Relaxed structures: TiFe

In TiFe, every Fe atom was replaced by Co, Ni, Pt or Au. Each began in the structure of TiFe, and the atoms and the lattice relaxed within its symmetry.

TiAu (Pm-3m), held on the lattice of TiFe, spin-polarized, relaxed in PBEsol (VASP):
{"group": "Pm-3m", "cell": {"a": 2.912}, "sites": [["Au", "1a", 0, 0, 0], ["Ti", "1b", 0.5, 0.5, 0.5]]}
